Computed properties of MgZnSn2As4 (Pc)

This crystal was derived from ZnGeN2 (Pna21) by replacing N by As, then replacing 50% of the Zn by Mg in an ordered pattern, then replacing Ge by Sn.

Method
Our DFT code relaxed the cell in HSE06, with our DFT code's soft PAW datasets, plane waves to 420 eV, Gaussian smearing of 0.02 eV, and energies, forces and stresses corrected to twice the k-points along each axis by r2SCAN's change. That geometry also served for PBEsol+U (VASP; U = 7.5 eV on Zn d). A copy was also relaxed with r2SCAN (our DFT code).

Computing times, on virtual CPUs of a shared AMD EPYC server
Method | k-points | One run
HSE06 (our DFT code) | 3×3×3 | 79 s on 4 CPUs
r2SCAN (our DFT code) | 4×4×4 | 2.6 min on 2 CPUs
PBEsol+U (VASP) | 4×4×4 | not given
r2SCAN (our DFT code, second run) | 4×4×4 | 80 s on 2 CPUs
TASK (GPAW) | 4×4×4 | not given
M06-SX (VASP) | 2×2×2 | not given
One run is the wall time to compute the 16-atom cell from scratch, at fixed geometry with those k-points, plus any analysis of its bands, orbitals and charges, which differs between methods. Semilocal runs correct the energies, forces and stresses of HSE06 (our DFT code) for a coarse k-mesh, and a single run's time leaves them out.

The HSE06 k-mesh is coarse, which can put its gap about 0.05 eV off.

Structure
The crystal is monoclinic (Pc). Its primitive cell in extended XYZ format, in Å:
16
Lattice="7.294 0 0 0 8.434 -0.002 0 -0.0016 6.9206" pbc="T T T"
As 0.668 5.29 2.624
As 6.766 3.08 6.083
As 2.979 1.072 6.085
As 4.175 7.298 2.621
As 0.611 1.035 2.5
As 6.693 7.459 6.087
As 3.036 5.251 5.96
As 4.248 3.242 2.627
Zn 0.648 1.044 0.003
Zn 2.999 5.261 3.462
Mg 6.648 7.384 3.46
Mg 4.293 3.168 0.001
Sn 0.607 5.28 6.919
Sn 6.734 3.157 3.459
Sn 3.04 1.064 3.46
Sn 4.207 7.373 6.918

Properties
Property | HSE06 | r2SCAN | PBEsol+U
Band gap (eV) | 0.98 | 0.67 | 0.27
Formation energy (eV/atom) | −0.322 | −0.328 | n/a
Volume per atom (Å³) | 26.61 | 26.48 | n/a
Harmonic-mean electron mass (m_e) | n/a | 0.059 | n/a

In HSE06 the gap is direct. Local-orbital PBEsol+D3(BJ) in the program SIESTA disagrees on the formation energy, giving −0.125 eV/atom. TASK in the program GPAW disagrees on the band gap, giving 1.27 eV.

Stability
At 0 K, HSE06 finds no imaginary vibration at the zone centre.